Relaxed structures: CdN3

Hydrostatic pressure was applied to CdN3. The atoms and the lattice relaxed at each pressure.

CdN3 (P21/c), relaxed in HSE06+D3 (VASP):
{"group": "P2_1/c", "cell": {"a": 3.798, "b": 11.017, "c": 6.244, "beta": 109.1}, "sites": [["Cd", "4e", 0.0267, 0.5424, 0.305], ["N", "4e", 0.2581, 0.0992, 0.5739], ["N", "4e", 0.409, 0.1931, 0.6336], ["N", "4e", 0.4442, 0.7154, 0.3031]]}

CdN3 (P21/c), at 4 GPa, relaxed in HSE06+D3 (VASP):
{"group": "P2_1/c", "cell": {"a": 3.337, "b": 11.523, "c": 6.098, "beta": 109.82}, "sites": [["Cd", "4e", 0.0779, 0.5395, 0.3129], ["N", "4e", 0.2521, 0.0994, 0.5667], ["N", "4e", 0.4036, 0.1919, 0.6242], ["N", "4e", 0.4454, 0.7187, 0.3145]]}

CdN3 (P21/c), at 4 GPa, relaxed in rev-vdW-DF2 (VASP):
{"group": "P2_1/c", "cell": {"a": 3.399, "b": 11.174, "c": 6.189, "beta": 110.82}, "sites": [["Cd", "4e", 0.0096, 0.5469, 0.3057], ["N", "4e", 0.2817, 0.095, 0.5895], ["N", "4e", 0.4201, 0.1916, 0.6547], ["N", "4e", 0.4408, 0.7142, 0.274]]}

CdN3 (P21/c), at 4 GPa, relaxed in r2SCAN+D3(BJ) (VASP):
{"group": "P2_1/c", "cell": {"a": 3.229, "b": 11.669, "c": 6.083, "beta": 110.45}, "sites": [["Cd", "4e", 0.0838, 0.5404, 0.3149], ["N", "4e", 0.253, 0.0989, 0.5671], ["N", "4e", 0.3999, 0.1918, 0.6249], ["N", "4e", 0.4521, 0.7182, 0.3126]]}

CdN3 (P21/c), at 8 GPa, relaxed in HSE06+D3 (VASP):
{"group": "P2_1/c", "cell": {"a": 3.18, "b": 11.571, "c": 5.983, "beta": 109.72}, "sites": [["Cd", "4e", 0.091, 0.5403, 0.3146], ["N", "4e", 0.2555, 0.099, 0.567], ["N", "4e", 0.4113, 0.191, 0.6254], ["N", "4e", 0.4308, 0.7201, 0.3119]]}

CdN3 (P21/c), at 8 GPa, relaxed in rev-vdW-DF2 (VASP):
{"group": "P2_1/c", "cell": {"a": 3.162, "b": 11.559, "c": 6.04, "beta": 111.56}, "sites": [["Cd", "4e", 0.0698, 0.5443, 0.3149], ["N", "4e", 0.2682, 0.0967, 0.5777], ["N", "4e", 0.4082, 0.1912, 0.6404], ["N", "4e", 0.4502, 0.7169, 0.2907]]}

CdN3 (P21/c), at 8 GPa, relaxed in r2SCAN+D3(BJ) (VASP):
{"group": "P2_1/c", "cell": {"a": 3.124, "b": 11.601, "c": 5.999, "beta": 110.72}, "sites": [["Cd", "4e", 0.0843, 0.543, 0.316], ["N", "4e", 0.2628, 0.0974, 0.572], ["N", "4e", 0.4097, 0.1906, 0.6338], ["N", "4e", 0.4405, 0.7191, 0.2986]]}

CdN3 (P21/c), at 12 GPa, relaxed in HSE06+D3 (VASP):
{"group": "P2_1/c", "cell": {"a": 3.09, "b": 11.519, "c": 5.903, "beta": 109.88}, "sites": [["Cd", "4e", 0.0916, 0.5432, 0.3158], ["N", "4e", 0.2639, 0.0975, 0.5716], ["N", "4e", 0.4183, 0.19, 0.6335], ["N", "4e", 0.4241, 0.7207, 0.2992]]}

CdN3 (P21/c), at 12 GPa, relaxed in rev-vdW-DF2 (VASP):
{"group": "P2_1/c", "cell": {"a": 3.08, "b": 11.413, "c": 5.958, "beta": 111.1}, "sites": [["Cd", "4e", 0.0726, 0.5498, 0.318], ["N", "4e", 0.2772, 0.0938, 0.5828], ["N", "4e", 0.4236, 0.1879, 0.6537], ["N", "4e", 0.4246, 0.7211, 0.2662]]}

CdN3 (P21/c), at 12 GPa, relaxed in r2SCAN+D3(BJ) (VASP):
{"group": "P2_1/c", "cell": {"a": 3.051, "b": 11.496, "c": 5.924, "beta": 110.69}, "sites": [["Cd", "4e", 0.0845, 0.547, 0.318], ["N", "4e", 0.272, 0.0953, 0.5771], ["N", "4e", 0.421, 0.1885, 0.6448], ["N", "4e", 0.4246, 0.7214, 0.2799]]}
